Computed properties of Gd4Lu3ScO12 (P-1)

This crystal was built from GdScO3 (Pnma) by replacing 75% of the Sc by Lu in an ordered pattern.

How was it computed?
Our DFT code relaxed the cell in PBE, with our DFT code's soft PAW datasets, plane waves to 420 eV, Gaussian smearing of 0.02 eV. That geometry also served for the hybrid HSE06 (our DFT code).

Computing times, on virtual CPUs of a shared Intel Xeon (Granite Rapids) server
Method | k-points | One run
PBE (our DFT code) | 4×3×4 | 1.8 min on 12 CPUs
HSE06 (our DFT code) | 2×2×2 | 7.1 min on 4 CPUs
One run is the wall time to compute the 20-atom cell from scratch, at fixed geometry with those k-points, plus any analysis of its bands, orbitals and charges, which differs between methods.

PBE: Without U the 4f levels lie too near the Fermi level. HSE06: An open 4f shell can settle in one of several states, which need not be the lowest. Bulk Gd4Lu3ScO12 was computed with parallel spins. At its relaxed geometry under PBE, the lower of two antiparallel starts ends within 15 meV per magnetic atom, so the true order is left open.

What does the calculation predict?
Method | Band gap (eV) | Formation energy (eV/atom) | Spin moment per atom (μB) | Volume per atom (Å³)
PBE | 2.88 | −3.441 | 1.40 | 13.74
HSE06 | 6.01 | n/a | 1.40 | n/a

In PBE the valence edge is mainly O p; the conduction edge is mainly Gd f. In VASP, PBE gives a band gap of 3.24 eV.

What is known of its stability?
At 0 K, the machine-learned potential SevenNet-l3i5 finds it unstable, with imaginary vibration in a supercell of 80 atoms (down to 31i cm⁻¹). Its PBE energy of mixing from GdScO3 and GdLuO3 in the Pnma structure is +5 meV/atom.

Where are the atoms?
The crystal is triclinic (P-1). Its primitive cell in POSCAR format:
Gd4Lu3ScO12
1.0
5.8901 -0.0246 -0.0004
-0.0341 8.2956 0.0117
-0.0004 0.0081 5.6253
O Lu Sc Gd
12 3 1 4
Direct
0.308 0.5795 0.6885
0.1923 0.4189 0.1897
0.8113 0.9335 0.8016
0.6992 0.0675 0.3158
0.692 0.4205 0.3115
0.8077 0.5811 0.8103
0.1887 0.0665 0.1984
0.3008 0.9325 0.6842
0.5661 0.2496 0.8614
0.9353 0.756 0.3625
0.0647 0.244 0.6375
0.4339 0.7504 0.1386
0.5 0.5 0
0 0.5 0.5
0.5 0 0
0 0 0.5
0.054 0.7571 0.9785
0.4431 0.2433 0.4811
0.5569 0.7567 0.5189
0.946 0.2429 0.0215